Relaxed structures from a DFT study of interstitial B in GaAs (F-43m)

They can include metastable forms and reference structures, such as a clean host or a free molecule. Learned potentials proposed many of the starting structures, and made any amorphous part.

A periodic cell (As27BGa27, charge +2, net moment 1 μB), relaxed in HSE06:
55
Lattice="-8.502 0 8.502 0 8.502 8.502 -8.502 8.502 0" pbc="T T T"
Ga -0.051 2.841 2.88
As -4.41 4.432 4.086
As -7.12 7.091 4.207
As -9.989 9.694 4.319
Ga -2.827 3.707 5.677
Ga -5.739 5.74 5.681
Ga -2.833 8.487 5.665
B -11.331 10.159 5.672
Ga -5.67 11.271 5.674
Ga -8.472 8.357 5.759
As -7.067 4.196 7.042
As -12.683 9.69 7.017
As -9.897 6.924 7.1
As -4.253 7.079 7.085
As -7.092 9.861 7.09
As -9.748 12.943 7.255
Ga -5.619 2.837 8.452
Ga -8.469 5.547 8.532
Ga -11.238 8.351 8.53
Ga -5.686 8.445 8.514
Ga -16.992 8.519 8.509
Ga -8.479 11.248 8.525
Ga -2.847 11.273 8.497
Ga -5.657 14.111 8.487
Ga -2.847 5.747 8.572
As -9.961 4.196 9.929
As -7.082 7.005 9.916
As -12.796 7.09 9.883
As -15.587 9.946 9.919
As -9.912 9.859 9.912
As -4.257 9.858 9.921
As -12.704 12.696 9.899
As -7.079 12.72 9.919
As -9.876 15.599 9.956
Ga -11.317 5.741 11.261
Ga -8.485 8.444 11.315
Ga -14.183 8.516 11.323
Ga -5.688 11.246 11.31
Ga -11.323 11.273 11.334
Ga -14.203 14.041 11.296
Ga -8.511 14.111 11.342
Ga -11.434 16.856 11.305
As -9.915 7.078 12.749
As -12.752 9.884 12.749
As -7.079 9.859 12.742
As -9.906 12.683 12.742
As -12.773 15.423 12.731
As -15.604 12.699 12.796
Ga -14.196 16.86 14.07
Ga -8.428 5.747 14.156
Ga -8.499 11.273 14.157
Ga -11.335 14.059 14.166
As -9.918 9.887 15.585
As -12.763 12.681 15.591
As -15.546 15.599 15.626

A periodic cell (As27BGa27, net moment 1 μB), relaxed in HSE06:
55
Lattice="-8.502 0 8.502 0 8.502 8.502 -8.502 8.502 0" pbc="T T T"
Ga -2.838 0.03 2.825
Ga -5.664 2.864 2.847
Ga -8.516 5.707 2.809
As -7.027 7.064 4.143
As -4.219 4.286 4.239
As -9.925 9.974 4.209
Ga -8.4 8.535 5.482
Ga -8.503 2.878 5.65
Ga -5.672 5.679 5.638
Ga -5.652 0.037 5.655
Ga -2.822 2.858 5.668
Ga -11.322 5.698 5.689
B -6.962 9.902 6.296
As -4.275 7.148 7.032
As -9.854 7.163 6.999
As -7.082 4.288 7.072
As -12.737 9.954 7.08
As -9.936 12.829 7.075
As -7.724 9.516 7.978
Ga -14.138 5.71 8.438
Ga -8.503 0.051 8.481
Ga -5.66 2.874 8.489
Ga -8.495 5.733 8.468
Ga -2.87 5.742 8.474
Ga -11.263 8.557 8.458
Ga -5.589 8.442 8.623
Ga -8.679 11.598 8.759
As -12.704 7.118 9.844
As -9.92 4.301 9.866
As -15.583 9.964 9.896
As -4.229 9.985 9.915
As -12.757 12.804 9.905
As -7.02 12.857 9.948
As -9.924 15.634 9.891
As -7.06 7.039 9.988
As -10.005 9.987 10.025
Ga -8.51 2.891 11.294
Ga -11.324 5.706 11.301
Ga -14.132 8.523 11.255
Ga -8.493 8.535 11.327
Ga -11.389 11.405 11.38
Ga -14.156 14.165 11.379
As -9.916 7.115 12.739
As -12.751 9.944 12.689
As -7.083 9.953 12.75
As -15.601 12.779 12.74
As -9.919 12.803 12.745
As -12.737 15.616 12.756
Ga -11.334 8.562 14.123
Ga -14.194 11.287 14.071
Ga -8.485 5.711 14.154
As -12.798 12.743 15.511
As -9.924 9.961 15.561
As -15.585 15.636 15.571
Ga -11.348 11.395 16.953

A periodic cell (As27BGa27, charge -2, net moment 1 μB), relaxed in HSE06:
55
Lattice="-8.502 0 8.502 0 8.502 8.502 -8.502 8.502 0" pbc="T T T"
Ga -8.583 8.524 0.372
Ga -5.689 2.853 2.85
Ga -6.006 8.568 2.861
As -9.804 9.911 4.112
As -4.239 4.282 4.23
As -7.159 7.009 4.335
Ga -2.634 2.872 5.443
Ga -5.682 5.665 5.671
Ga -8.568 8.487 5.684
Ga -8.517 2.776 5.767
Ga -14.198 8.555 5.803
As -12.497 10.018 6.835
As -7.091 4.292 7.087
As -9.962 7.087 7.134
As -4.28 7.105 7.091
As -7.118 9.93 7.078
As -9.919 12.774 7.056
Ga -5.272 3.152 8.218
Ga -11.327 2.857 8.521
Ga -14.199 5.737 8.52
Ga -8.526 5.669 8.534
Ga -2.855 5.67 8.485
Ga -11.428 8.544 8.511
Ga -5.699 8.528 8.52
Ga -8.529 11.356 8.507
As -14.513 9.585 8.844
As -7.112 7.107 9.949
As -9.951 9.93 9.928
As -4.261 9.927 9.944
As -7.115 12.776 9.937
As -9.885 4.228 9.969
As -12.834 7.159 9.99
As -12.699 12.846 9.987
As -10.052 15.482 9.997
B -15.938 9.62 10.201
Ga -16.8 11.177 11.13
Ga -11.362 5.7 11.276
Ga -5.701 5.694 11.387
Ga -8.539 8.521 11.379
Ga -11.396 11.291 11.377
Ga -8.578 14.119 11.401
Ga -11.384 16.98 11.396
As -12.859 9.868 12.747
As -15.643 12.734 12.714
As -9.94 7.073 12.772
As -7.09 9.928 12.794
As -9.961 12.68 12.833
As -12.809 15.602 12.835
Ga -11.351 8.529 14.175
Ga -14.195 11.369 14.157
Ga -16.956 14.195 14.203
Ga -11.37 14.157 14.211
As -12.799 12.757 15.634
As -9.92 9.849 15.696
As -15.684 15.661 15.683

A periodic cell (As27BGa27, charge +2, net moment 1 μB), relaxed in DD-RSH-CAM:
55
Lattice="-8.502 0 8.502 0 8.502 8.502 -8.502 8.502 0" pbc="T T T"
Ga -0.052 2.837 2.878
As -4.423 4.43 4.075
As -7.118 7.098 4.201
As -9.989 9.699 4.317
Ga -2.828 3.711 5.674
Ga -5.742 5.743 5.681
Ga -2.834 8.488 5.664
B -11.335 10.155 5.667
Ga -5.667 11.274 5.674
Ga -8.476 8.354 5.766
As -7.061 4.188 7.037
As -12.685 9.698 7.013
As -9.893 6.91 7.109
As -4.25 7.079 7.083
As -7.086 9.861 7.084
As -9.738 12.949 7.263
Ga -8.489 0.025 8.512
Ga -5.616 2.836 8.452
Ga -8.459 5.533 8.538
Ga -11.234 8.354 8.528
Ga -5.684 8.447 8.516
Ga -8.475 11.241 8.527
Ga -2.842 11.274 8.495
Ga -5.657 14.11 8.487
Ga -2.85 5.749 8.578
As -9.964 4.193 9.934
As -7.084 7.008 9.917
As -12.799 7.095 9.882
As -9.914 9.86 9.918
As -4.25 9.862 9.916
As -15.584 9.958 9.918
As -12.706 12.695 9.899
As -7.085 12.725 9.916
As -9.867 15.6 9.953
Ga -11.317 5.742 11.26
Ga -8.481 8.447 11.32
Ga -14.181 8.523 11.321
Ga -5.697 11.238 11.302
Ga -11.327 11.272 11.336
Ga -14.211 14.035 11.294
Ga -8.512 14.11 11.345
Ga -11.437 16.854 11.304
As -9.909 12.682 12.74
As -12.776 15.413 12.726
As -9.915 7.078 12.751
As -12.753 9.887 12.751
As -7.08 9.863 12.752
As -15.609 12.691 12.796
Ga -14.196 16.854 14.067
Ga -8.421 5.749 14.153
Ga -8.503 11.274 14.158
Ga -11.334 14.056 14.166
As -9.918 9.886 15.583
As -12.761 12.683 15.593
As -15.55 15.602 15.636

A periodic cell (As27BGa27, net moment 1 μB), relaxed in DD-RSH-CAM:
55
Lattice="-8.502 0 8.502 0 8.502 8.502 -8.502 8.502 0" pbc="T T T"
Ga -2.838 0.029 2.824
Ga -5.662 2.863 2.847
As -7.025 7.062 4.143
As -4.218 4.286 4.24
As -9.927 9.974 4.209
Ga -8.408 8.528 5.483
Ga -8.501 2.876 5.649
Ga -5.672 5.676 5.638
Ga -5.652 0.038 5.655
Ga -2.822 2.857 5.67
Ga -11.323 5.696 5.69
B -6.964 9.894 6.308
As -9.856 7.161 6.999
As -4.278 7.154 7.024
As -7.082 4.286 7.072
As -12.737 9.954 7.082
As -9.939 12.833 7.071
As -7.75 9.496 7.982
Ga -14.136 5.713 8.437
Ga -8.503 0.053 8.482
Ga -11.346 2.894 8.451
Ga -5.661 2.873 8.491
Ga -8.492 5.734 8.467
Ga -2.875 5.748 8.469
Ga -11.256 8.56 8.458
Ga -5.589 8.45 8.616
Ga -8.677 11.606 8.755
As -12.7 7.12 9.841
As -9.92 4.304 9.865
As -15.584 9.964 9.901
As -4.228 9.987 9.914
As -12.757 12.806 9.901
As -7.012 12.86 9.948
As -9.925 15.634 9.889
As -7.054 7.038 9.987
As -10.004 9.99 10.026
Ga -8.512 2.893 11.295
Ga -11.325 5.706 11.301
Ga -14.13 8.522 11.255
Ga -8.49 8.534 11.321
Ga -8.518 14.209 11.308
Ga -11.391 11.411 11.381
Ga -14.153 14.16 11.384
As -9.914 7.115 12.736
As -12.752 9.944 12.689
As -7.082 9.951 12.747
As -15.602 12.775 12.746
As -9.917 12.804 12.746
As -12.737 15.616 12.758
Ga -11.332 8.562 14.118
Ga -14.19 11.286 14.08
Ga -8.485 5.712 14.153
As -12.798 12.743 15.513
As -9.924 9.961 15.56
As -15.586 15.637 15.571

A periodic cell (As27BGa27, charge -2, net moment 1 μB), relaxed in DD-RSH-CAM:
55
Lattice="-8.502 0 8.502 0 8.502 8.502 -8.502 8.502 0" pbc="T T T"
Ga -8.581 8.521 0.37
Ga -5.689 2.854 2.85
Ga -6.003 8.569 2.858
As -9.796 9.911 4.101
As -4.241 4.284 4.231
As -7.159 7.01 4.334
Ga -2.626 2.875 5.433
Ga -5.683 5.663 5.675
Ga -8.57 8.488 5.685
Ga -8.516 2.771 5.769
Ga -14.202 8.556 5.811
As -12.491 10.017 6.827
As -7.097 4.289 7.093
As -9.966 7.089 7.137
As -4.28 7.108 7.09
As -7.119 9.931 7.077
As -9.923 12.773 7.056
Ga -5.262 3.156 8.214
Ga -11.325 2.857 8.52
Ga -14.201 5.74 8.52
Ga -8.528 5.671 8.536
Ga -2.859 5.668 8.483
Ga -11.434 8.546 8.512
Ga -5.699 8.53 8.519
Ga -8.529 11.357 8.507
As -14.507 9.577 8.837
As -7.113 7.11 9.949
As -9.95 9.929 9.926
As -4.259 9.929 9.943
As -7.114 12.778 9.935
As -9.884 4.227 9.971
As -12.836 7.16 9.994
As -12.7 12.848 9.998
As -10.055 15.48 9.997
B -15.932 9.623 10.193
Ga -16.792 11.183 11.124
Ga -11.362 5.699 11.277
Ga -5.703 5.699 11.391
Ga -8.54 8.521 11.38
Ga -11.395 11.286 11.378
Ga -8.579 14.116 11.401
Ga -11.386 16.98 11.398
As -12.861 9.865 12.745
As -15.646 12.735 12.715
As -9.94 7.071 12.773
As -7.087 9.926 12.794
As -9.96 12.676 12.836
As -12.813 15.606 12.841
Ga -11.35 8.53 14.174
Ga -14.194 11.37 14.157
Ga -16.957 14.193 14.204
Ga -11.37 14.156 14.211
As -12.8 12.758 15.636
As -9.918 9.844 15.698
As -15.691 15.661 15.685

A periodic cell (As27BGa27, net moment 1 μB), relaxed in HSE06:
55
Lattice="-8.502 0 8.502 0 8.502 8.502 -8.502 8.502 0" pbc="T T T"
Ga -8.31 5.706 2.731
Ga -5.643 2.873 2.854
Ga -3.094 0.265 3.012
As -4.224 4.298 4.259
As -7.033 7.146 4.252
As -9.905 9.988 4.271
Ga -11.291 5.724 5.602
Ga -5.709 0.067 5.723
Ga -8.524 2.869 5.655
Ga -2.806 2.908 5.699
Ga -5.662 5.697 5.669
Ga -8.499 8.521 5.656
As -7.082 4.276 7.072
As -9.915 7.126 7.078
As -4.25 7.149 7.061
As -12.738 9.972 7.086
As -7.075 9.954 7.054
As -9.866 12.818 7.107
Ga -2.966 5.599 8.421
Ga -5.712 2.821 8.491
Ga -11.274 2.875 8.469
Ga -14.094 5.688 8.461
Ga -8.486 5.708 8.482
Ga -16.898 8.456 8.534
Ga -11.326 8.547 8.498
Ga -5.679 8.535 8.494
Ga -8.47 11.351 8.503
B -9.135 15.574 9.805
As -9.898 4.301 9.912
As -12.73 7.123 9.916
As -7.078 7.121 9.914
As -15.577 9.945 9.935
As -9.897 9.954 9.914
As -4.283 10.025 9.855
As -12.828 12.703 9.894
As -6.973 12.728 9.863
As -10.825 15.184 10.551
Ga -8.489 2.877 11.32
Ga -11.313 5.715 11.336
Ga -5.66 5.704 11.329
Ga -8.48 8.546 11.337
Ga -14.123 8.565 11.339
Ga -11.303 11.399 11.321
As -15.571 12.781 12.749
As -9.838 12.829 12.685
As -9.892 7.127 12.756
As -12.698 9.972 12.756
As -7.077 9.97 12.759
As -12.855 15.656 12.846
Ga -8.456 5.726 14.163
Ga -11.285 8.561 14.181
Ga -14.136 11.374 14.159
As -12.68 12.785 15.539
As -9.842 9.906 15.634
As -15.53 15.613 15.583

A periodic cell (As27BGa27, net moment 1 μB), relaxed in DD-RSH-CAM:
55
Lattice="-8.502 0 8.502 0 8.502 8.502 -8.502 8.502 0" pbc="T T T"
Ga -8.312 5.7 2.737
Ga -5.639 2.873 2.854
Ga -3.087 0.27 3.008
As -4.223 4.299 4.261
As -7.035 7.146 4.253
As -9.901 9.991 4.272
Ga -11.291 5.725 5.597
Ga -5.711 0.071 5.726
Ga -2.801 2.912 5.702
Ga -5.66 5.698 5.671
Ga -8.5 8.521 5.657
As -7.083 4.275 7.07
As -9.918 7.125 7.077
As -4.245 7.152 7.06
As -12.736 9.975 7.086
As -7.074 9.953 7.052
As -9.858 12.822 7.11
Ga -2.955 5.61 8.423
Ga -5.716 2.818 8.491
Ga -11.274 2.88 8.467
Ga -14.094 5.689 8.462
Ga -8.485 5.708 8.481
Ga -16.911 8.453 8.531
Ga -11.328 8.546 8.497
Ga -5.679 8.534 8.493
Ga -8.469 11.348 8.503
As -4.28 10.027 9.848
B -9.153 15.565 9.805
As -9.898 4.303 9.912
As -12.731 7.124 9.917
As -7.077 7.12 9.914
As -15.584 9.94 9.935
As -9.898 9.954 9.914
As -12.825 12.703 9.889
As -6.973 12.727 9.861
As -10.832 15.16 10.582
Ga -8.488 2.88 11.319
Ga -11.313 5.716 11.336
Ga -5.654 5.704 11.325
Ga -8.479 8.546 11.336
Ga -14.126 8.564 11.339
Ga -11.303 11.4 11.319
As -15.567 12.783 12.746
As -9.836 12.825 12.688
As -9.891 7.127 12.755
As -12.7 9.972 12.753
As -7.076 9.972 12.757
As -12.856 15.66 12.845
Ga -8.452 5.727 14.16
Ga -11.286 8.562 14.176
Ga -14.136 11.375 14.158
Ga -8.525 11.367 14.159
As -12.68 12.789 15.537
As -9.846 9.907 15.634
As -15.532 15.613 15.585

A periodic cell (As27BGa27, atomic moments summing to 0.6 μB), relaxed in r2SCAN:
55
Lattice="-8.502 0 8.502 0 8.502 8.502 -8.502 8.502 0" pbc="T T T"
Ga -8.314 5.705 2.728
Ga -5.647 2.874 2.848
Ga -3.094 0.251 2.992
As -4.222 4.295 4.256
As -7.038 7.142 4.259
As -9.915 9.987 4.258
Ga -11.295 5.724 5.6
Ga -5.705 0.065 5.72
Ga -2.807 2.905 5.699
Ga -5.659 5.697 5.668
Ga -8.508 8.528 5.651
As -7.077 9.956 7.049
As -7.085 4.28 7.07
As -9.908 7.118 7.073
As -4.249 7.151 7.059
As -12.736 9.966 7.091
As -9.874 12.814 7.111
Ga -2.977 5.6 8.425
Ga -5.707 2.831 8.484
Ga -11.277 2.876 8.47
Ga -14.097 5.693 8.462
Ga -8.485 5.705 8.489
Ga -16.884 8.466 8.55
Ga -11.318 8.543 8.492
Ga -5.685 8.536 8.491
Ga -8.476 11.35 8.502
B -9.1 15.584 9.814
As -9.899 4.296 9.916
As -12.729 7.13 9.914
As -7.075 7.121 9.921
As -15.557 9.953 9.939
As -9.905 9.96 9.919
As -4.285 10.025 9.854
As -12.825 12.7 9.902
As -6.977 12.726 9.861
As -10.817 15.198 10.52
Ga -8.487 2.874 11.318
Ga -11.317 5.716 11.331
Ga -5.667 5.695 11.331
Ga -8.485 8.548 11.334
Ga -14.123 8.559 11.346
Ga -11.301 11.403 11.333
As -9.829 12.831 12.695
As -9.894 7.125 12.753
As -12.697 9.969 12.761
As -7.075 9.965 12.757
As -15.581 12.782 12.755
As -12.854 15.652 12.84
Ga -8.466 5.73 14.168
Ga -11.281 8.561 14.182
Ga -14.137 11.377 14.155
Ga -8.522 11.364 14.159
As -12.683 12.786 15.542
As -9.84 9.903 15.643
As -15.531 15.618 15.584

A periodic cell (As27BGa27, charge +3), relaxed in HSE06:
55
Lattice="-8.502 0 8.502 0 8.502 8.502 -8.502 8.502 0" pbc="T T T"
Ga -5.746 5.748 0.032
Ga -0.087 0.076 0.092
Ga -2.698 0.149 2.69
Ga -8.457 5.646 2.832
Ga -5.672 8.452 2.841
Ga -5.67 2.863 2.851
Ga -2.862 5.686 2.867
As -4.247 4.248 4.253
As -7.073 7.053 4.254
As -9.885 9.94 4.3
Ga -11.1 5.657 5.643
Ga -8.457 2.814 5.669
Ga -2.844 2.861 5.67
Ga -5.66 5.646 5.663
Ga -8.485 8.445 5.655
Ga -2.834 8.45 5.676
Ga -5.697 11.062 5.703
Ga -5.767 0.056 5.774
Ga -0.023 5.748 5.751
As -7.066 4.233 7.074
As -4.246 7.049 7.077
As -9.904 7.116 7.136
As -12.724 9.908 7.072
As -9.891 12.733 7.076
As -7.15 9.837 7.154
Ga -11.237 2.787 8.547
Ga -5.661 2.813 8.461
Ga -2.822 5.645 8.459
Ga -8.461 5.654 8.463
Ga -5.65 8.444 8.483
Ga -11.355 8.516 8.531
Ga -8.522 11.332 8.528
As -9.92 4.336 9.916
As -12.746 7.075 9.916
As -7.131 7.117 9.907
As -15.541 9.924 9.938
As -9.929 9.917 9.933
As -4.305 9.946 9.884
As -12.702 12.688 9.857
As -7.073 12.735 9.901
As -9.935 15.529 9.942
Ga -5.636 5.66 11.098
Ga -8.558 2.782 11.225
Ga -8.527 8.518 11.359
Ga -11.345 11.31 11.35
As -12.731 9.85 12.738
As -7.069 9.908 12.732
As -9.854 12.688 12.711
As -9.908 7.075 12.751
As -15.396 12.84 12.921
As -12.842 15.446 12.855
B -13.7 13.797 13.678
As -12.925 12.854 15.395
As -9.933 9.923 15.547
As -15.679 15.675 15.687

A periodic cell (As27BGa27, charge +2, atomic moments summing to 0.6 μB), relaxed in HSE06:
55
Lattice="-8.502 0 8.502 0 8.502 8.502 -8.502 8.502 0" pbc="T T T"
Ga -0.046 2.843 2.872
As -4.416 4.429 4.085
As -7.117 7.093 4.207
As -9.987 9.694 4.316
Ga -2.827 3.701 5.674
Ga -5.739 5.741 5.684
Ga -2.835 8.489 5.663
B -11.335 10.151 5.666
Ga -5.666 11.275 5.674
Ga -8.474 8.354 5.766
As -7.065 4.191 7.038
As -12.687 9.692 7.014
As -9.895 6.915 7.108
As -4.25 7.08 7.084
As -7.086 9.862 7.085
As -9.746 12.949 7.255
Ga -8.491 0.019 8.511
Ga -5.622 2.842 8.458
Ga -8.461 5.54 8.536
Ga -11.234 8.353 8.53
Ga -5.683 8.448 8.515
Ga -8.477 11.245 8.525
Ga -2.842 11.274 8.494
Ga -5.657 14.111 8.487
Ga -2.852 5.746 8.576
As -9.964 4.196 9.931
As -7.085 7.013 9.917
As -12.793 7.089 9.883
As -15.584 9.948 9.918
As -9.913 9.861 9.917
As -4.25 9.863 9.916
As -12.709 12.698 9.905
As -7.084 12.725 9.916
As -9.872 15.594 9.951
Ga -11.316 5.741 11.264
Ga -8.482 8.449 11.321
Ga -14.18 8.516 11.322
Ga -5.694 11.242 11.304
Ga -11.328 11.272 11.336
Ga -14.21 14.045 11.296
Ga -8.511 14.111 11.345
Ga -11.435 16.853 11.301
As -12.755 9.885 12.75
As -9.909 12.682 12.739
As -12.774 15.42 12.728
As -9.915 7.08 12.751
As -7.079 9.864 12.751
As -15.603 12.695 12.794
Ga -14.2 16.853 14.068
Ga -8.424 5.746 14.151
Ga -8.504 11.274 14.157
Ga -11.334 14.058 14.165
As -9.917 9.884 15.583
As -12.76 12.685 15.592
As -15.553 15.597 15.632

A periodic cell (As27BGa27, charge +1), relaxed in HSE06:
55
Lattice="-8.502 0 8.502 0 8.502 8.502 -8.502 8.502 0" pbc="T T T"
Ga -5.486 5.513 0.05
Ga -2.816 2.804 0.085
B -0.343 0.238 0.376
Ga -0.089 2.813 2.828
Ga -8.539 5.772 2.842
Ga -5.768 8.514 2.824
Ga -2.872 0.112 2.872
Ga -5.735 2.923 2.876
Ga -2.877 5.723 2.873
As -4.289 4.309 4.29
As -7.129 7.129 4.303
As -9.981 9.991 4.331
Ga -5.497 0.122 5.494
Ga -0.052 5.519 5.484
Ga -2.879 2.924 5.741
Ga -11.315 5.664 5.675
Ga -5.703 5.712 5.703
Ga -8.548 8.552 5.703
Ga -5.667 11.309 5.666
Ga -8.511 2.818 5.782
Ga -2.819 8.515 5.767
As -7.125 4.306 7.125
As -9.944 7.107 7.101
As -4.299 7.131 7.126
As -12.78 9.957 7.133
As -7.106 9.953 7.105
As -9.915 12.834 7.133
Ga -5.783 2.822 8.513
Ga -8.546 5.706 8.544
Ga -2.841 5.778 8.538
Ga -11.342 8.527 8.515
Ga -5.704 8.551 8.545
Ga -8.517 11.364 8.514
As -12.785 7.127 9.922
As -7.103 7.108 9.943
As -15.826 9.853 9.867
As -9.936 9.953 9.935
As -12.762 12.749 9.905
As -7.132 12.829 9.914
As -9.944 15.828 9.948
As -9.966 4.302 9.965
As -4.328 9.99 9.976
Ga -5.674 5.667 11.31
Ga -8.517 8.529 11.341
Ga -11.356 11.356 11.358
As -15.577 12.644 12.648
As -12.679 15.574 12.678
As -9.924 7.127 12.78
As -12.752 9.893 12.754
As -7.129 9.957 12.776
As -9.902 12.748 12.767
As -14.898 14.984 14.887
As -12.644 12.636 15.581
As -9.847 9.838 15.828
Ga -16.241 16.08 16.285

A periodic cell (As27BGa27, atomic moments summing to 0.6 μB), relaxed in HSE06:
55
Lattice="-8.502 0 8.502 0 8.502 8.502 -8.502 8.502 0" pbc="T T T"
Ga -2.837 0.029 2.823
Ga -5.662 2.865 2.846
Ga -8.515 5.708 2.813
As -7.027 7.064 4.146
As -4.216 4.287 4.239
As -9.924 9.971 4.207
Ga -8.402 8.534 5.483
Ga -5.67 5.679 5.639
Ga -5.654 0.035 5.652
Ga -8.501 2.876 5.651
Ga -2.822 2.855 5.667
Ga -11.322 5.696 5.69
B -6.963 9.907 6.291
As -4.274 7.147 7.033
As -9.856 7.163 7.002
As -7.082 4.289 7.072
As -12.74 9.953 7.078
As -9.937 12.826 7.075
As -7.725 9.522 7.976
Ga -14.139 5.712 8.441
Ga -8.502 0.048 8.482
Ga -5.66 2.875 8.488
Ga -8.496 5.732 8.468
Ga -2.871 5.74 8.475
Ga -11.267 8.558 8.458
Ga -5.591 8.443 8.621
Ga -8.68 11.601 8.763
As -12.706 7.12 9.848
As -9.922 4.301 9.866
As -15.582 9.963 9.895
As -4.229 9.983 9.914
As -12.757 12.803 9.907
As -9.923 15.63 9.891
As -7.06 7.039 9.986
As -10.005 9.986 10.022
As -7.021 12.858 9.951
Ga -8.51 2.89 11.292
Ga -11.323 5.708 11.302
Ga -14.132 8.526 11.259
Ga -8.492 8.535 11.326
Ga -11.387 11.404 11.378
Ga -14.158 14.167 11.378
As -9.915 7.117 12.74
As -12.748 9.948 12.691
As -7.082 9.954 12.748
As -15.604 12.78 12.737
As -9.918 12.8 12.746
As -12.736 15.615 12.755
Ga -11.334 8.563 14.125
Ga -14.195 11.291 14.067
Ga -8.487 5.71 14.154
As -12.8 12.744 15.513
As -9.921 9.959 15.562
As -15.584 15.634 15.569
Ga -11.348 11.395 16.951

A periodic cell (As27BGa27, charge -1), relaxed in HSE06:
55
Lattice="-8.502 0 8.502 0 8.502 8.502 -8.502 8.502 0" pbc="T T T"
B -7.504 7.919 0.447
Ga -7.942 6.503 1.946
Ga -8.495 11.196 2.737
Ga -5.736 2.892 2.864
As -4.24 4.268 4.25
As -7.093 7.113 4.195
As -9.957 9.901 4.232
Ga -5.737 5.653 5.617
Ga -8.521 8.483 5.634
Ga -2.782 2.894 5.67
Ga -2.909 8.494 5.671
Ga -14.147 8.561 5.71
Ga -5.693 11.323 5.651
As -7.114 4.215 7.064
As -9.932 7.068 7.061
As -4.342 7.068 7.067
As -7.13 9.919 7.066
As -12.677 9.956 7.08
As -9.914 12.826 7.131
Ga -5.693 2.776 8.468
Ga -13.963 5.557 8.459
Ga -3.024 5.586 8.508
Ga -8.514 5.652 8.479
Ga -11.294 8.506 8.517
Ga -5.734 8.499 8.504
Ga -2.922 11.35 8.534
Ga -8.496 11.364 8.512
Ga -0.892 8.378 8.589
As -15.46 9.724 9.847
As -7.029 12.8 9.844
As -9.91 4.213 9.913
As -12.673 7.064 9.943
As -7.127 7.073 9.934
As -4.358 9.945 9.946
As -9.91 9.956 9.945
As -12.85 12.652 9.95
As -10.384 15.39 10.207
Ga -5.723 5.633 11.346
Ga -11.263 5.667 11.37
Ga -14.041 8.511 11.42
Ga -8.503 8.53 11.363
Ga -11.259 11.426 11.416
Ga -3.074 8.538 11.471
As -9.767 12.92 12.597
As -15.656 12.712 12.749
As -9.885 7.106 12.823
As -12.708 9.976 12.76
As -7.111 9.951 12.804
As -12.866 15.543 12.843
Ga -8.617 11.407 14.108
Ga -11.261 14.101 14.076
Ga -16.915 14.265 14.291
As -10.086 10.015 15.548
As -12.678 12.698 15.491
As -15.323 15.62 15.73

A periodic cell (As27BGa27, charge -2, atomic moments summing to 0.5 μB), relaxed in HSE06:
55
Lattice="-8.502 0 8.502 0 8.502 8.502 -8.502 8.502 0" pbc="T T T"
Ga -8.582 8.524 0.37
Ga -5.689 2.853 2.851
Ga -6.005 8.569 2.86
As -9.807 9.911 4.113
As -4.238 4.282 4.23
As -7.158 7.011 4.334
Ga -2.635 2.872 5.445
Ga -5.683 5.666 5.67
Ga -8.568 8.487 5.684
Ga -8.516 2.776 5.766
Ga -14.198 8.556 5.803
As -12.499 10.02 6.835
As -7.092 4.294 7.087
As -9.964 7.087 7.133
As -4.279 7.103 7.092
As -7.118 9.929 7.08
As -9.918 12.775 7.056
Ga -5.274 3.151 8.22
Ga -11.328 2.856 8.52
Ga -14.199 5.737 8.521
Ga -8.527 5.671 8.534
Ga -2.854 5.669 8.486
Ga -11.43 8.545 8.511
Ga -5.698 8.527 8.52
Ga -8.528 11.357 8.508
As -14.513 9.585 8.843
As -9.951 9.931 9.928
As -4.262 9.928 9.944
As -7.115 12.778 9.939
As -9.883 4.226 9.968
As -7.113 7.108 9.951
As -12.832 7.157 9.991
As -12.699 12.846 9.987
As -10.051 15.484 9.995
B -15.938 9.619 10.2
Ga -16.801 11.175 11.13
Ga -11.361 5.699 11.276
Ga -5.701 5.694 11.387
Ga -8.54 8.522 11.379
Ga -11.395 11.291 11.377
Ga -8.578 14.121 11.401
Ga -11.385 16.98 11.396
As -12.859 9.869 12.747
As -15.642 12.732 12.713
As -9.94 7.072 12.773
As -7.09 9.928 12.793
As -9.959 12.68 12.832
As -12.809 15.602 12.834
Ga -11.352 8.529 14.175
Ga -14.195 11.369 14.158
Ga -16.955 14.194 14.202
Ga -11.369 14.156 14.21
As -12.799 12.758 15.634
As -9.921 9.849 15.695
As -15.682 15.658 15.682

A periodic cell (As27BGa27, charge -3), relaxed in HSE06:
55
Lattice="-8.502 0 8.502 0 8.502 8.502 -8.502 8.502 0" pbc="T T T"
Ga -2.816 2.831 0.021
Ga -8.499 8.488 0.345
Ga -6.008 8.484 2.838
Ga -5.688 2.814 2.893
Ga -11.405 8.459 2.955
As -9.714 9.897 4.043
As -4.229 4.281 4.232
As -7.191 7.012 4.359
Ga -2.477 2.967 5.317
Ga -11.387 5.725 5.73
Ga -5.688 5.685 5.668
Ga -8.633 8.45 5.736
Ga -5.69 11.334 5.652
Ga -8.546 2.814 5.752
Ga -14.306 8.742 6.112
As -12.32 10.099 6.651
As -7.115 4.333 7.072
As -4.275 7.108 7.101
As -7.135 9.905 7.083
As -9.896 12.787 7.063
As -10.107 7.19 7.231
Ga -5.183 3.205 8.005
Ga -8.583 5.731 8.482
Ga -2.842 5.686 8.514
Ga -5.711 8.52 8.54
Ga -8.563 11.312 8.518
Ga -5.713 14.136 8.549
Ga -11.832 8.767 8.673
As -14.343 9.639 8.682
As -9.833 4.191 9.946
As -10.015 9.921 9.947
As -12.74 12.831 9.938
As -12.851 7.017 10.042
As -7.13 7.096 9.958
As -4.255 9.909 9.965
As -7.148 12.716 9.979
As -10.032 15.518 10.015
B -15.752 9.57 10.089
Ga -16.678 11.11 11.017
Ga -11.32 5.634 11.282
Ga -8.559 8.517 11.386
Ga -11.425 11.316 11.379
Ga -8.598 14.109 11.425
Ga -14.154 14.234 11.405
As -12.864 9.834 12.729
As -15.605 12.702 12.67
As -9.942 7.047 12.784
As -7.115 9.918 12.843
As -10.018 12.712 12.849
As -12.888 15.684 12.935
Ga -11.345 8.538 14.182
Ga -16.939 14.142 14.168
As -12.786 12.726 15.622
As -9.889 9.833 15.7
As -15.694 15.54 15.689
